Relaxed structures: SnSiO4

A uniaxial stress strained SnSiO4 along [001]. Positive strain is tensile. Indices refer to the conventional cell of the ordered crystal (C2). The atoms and the rest of the lattice relaxed, so that the only stress is the imposed one.

SnSiO4 (C2), -1% uniaxial strain along [001], relaxed in PBE (Quantum ESPRESSO):
{"group": "C2", "cell": {"a": 5.302, "b": 9.445, "c": 8.906, "beta": 90.74}, "sites": [["O", "2a", 0, 0.3667, 0], ["O", "2b", 0, 0.6473, 0.5], ["O", "4c", 0.1282, 0.6934, 0.7874], ["O", "4c", 0.1847, 0.2885, 0.6674], ["O", "4c", 0.2433, 0.5148, 0.278], ["Si", "4c", 0.1054, 0.6614, 0.3305], ["Sn", "4c", 0.1027, 0.335, 0.2061]]}

SnSiO4 (C2), -2% uniaxial strain along [001], relaxed in PBE (Quantum ESPRESSO):
{"group": "C2", "cell": {"a": 5.296, "b": 9.477, "c": 8.817, "beta": 90.47}, "sites": [["O", "2a", 0, 0.3666, 0], ["O", "2b", 0, 0.6454, 0.5], ["O", "4c", 0.1188, 0.6956, 0.7902], ["O", "4c", 0.1769, 0.2869, 0.6641], ["O", "4c", 0.2494, 0.5152, 0.2767], ["Si", "4c", 0.1113, 0.6612, 0.33], ["Sn", "4c", 0.1091, 0.3351, 0.2066]]}

SnSiO4 (C2), -3% uniaxial strain along [001], relaxed in PBE (Quantum ESPRESSO):
{"group": "C2", "cell": {"a": 5.292, "b": 9.508, "c": 8.727, "beta": 90.17}, "sites": [["O", "2a", 0, 0.3666, 0], ["O", "2b", 0, 0.6437, 0.5], ["O", "4c", 0.1103, 0.6976, 0.7928], ["O", "4c", 0.1703, 0.2856, 0.6613], ["O", "4c", 0.2451, 0.0155, 0.7248], ["Si", "4c", 0.1166, 0.661, 0.3295], ["Sn", "4c", 0.1151, 0.3352, 0.207]]}

SnSiO4 (C2), -3% uniaxial strain along [001], other dimensions held, relaxed in PBE (Quantum ESPRESSO):
{"group": "C2", "cell": {"a": 5.309, "b": 9.41, "c": 8.728, "beta": 90.94}, "sites": [["O", "2a", 0, 0.3696, 0], ["O", "2b", 0, 0.648, 0.5], ["O", "4c", 0.1124, 0.6946, 0.794], ["O", "4c", 0.172, 0.2876, 0.6628], ["O", "4c", 0.244, 0.0141, 0.7201], ["Si", "4c", 0.1161, 0.6613, 0.33], ["Sn", "4c", 0.1138, 0.3337, 0.2073]]}
